Relaxed structures: TaMoN2

The outermost plane of N on both faces of a (10-10) film of TaMoN2 was replaced by P or As. The film has 12 atoms in its cell. They relaxed, at the in-plane lattice that an earlier step gave it.

A (10-10) film of TaMoN2, about 7 Å thick, relaxed in PBEsol (Quantum ESPRESSO):
12
Lattice="2.8627 0 0 0 5.7353 0 0 0 19.6189" pbc="T T F"
N 0 4.413 6.701
Ta 1.431 3.022 7.295
Mo 1.431 0.018 7.448
N 0 1.51 8.036
N 1.431 4.288 9.002
Mo 0 0 9.809
Ta 0 2.868 9.809
N 1.431 1.447 10.617
N 0 4.225 11.583
Mo 1.431 5.717 12.171
Ta 1.431 2.713 12.323
N 0 1.322 12.918

A (10-10) film of TaMoN2, about 7 Å thick, with P for the outermost N, relaxed in PBEsol (Quantum ESPRESSO):
12
Lattice="2.8627 0 0 0 5.7353 0 0 0 19.2174" pbc="T T F"
P 0 4.506 5.679
Ta 1.431 2.937 7.13
Mo 1.431 0.066 7.29
N 0 1.493 7.851
N 1.431 4.28 8.738
Mo 0 0 9.609
Ta 0 2.868 9.609
N 1.431 1.455 10.479
N 0 4.242 11.366
Mo 1.431 5.669 11.927
Ta 1.431 2.798 12.088
P 0 1.229 13.539

A (10-10) film of TaMoN2, about 7 Å thick, with As for the outermost N, relaxed in PBEsol (Quantum ESPRESSO):
12
Lattice="2.8627 0 0 0 5.7353 0 0 0 19.2174" pbc="T T F"
As 0 4.491 5.452
Ta 1.431 2.919 7.122
Mo 1.431 0.06 7.29
N 0 1.474 7.874
N 1.431 4.276 8.728
Mo 0 0 9.609
Ta 0 2.868 9.609
N 1.431 1.46 10.489
N 0 4.261 11.343
Mo 1.431 5.675 11.927
Ta 1.431 2.816 12.096
As 0 1.244 13.766
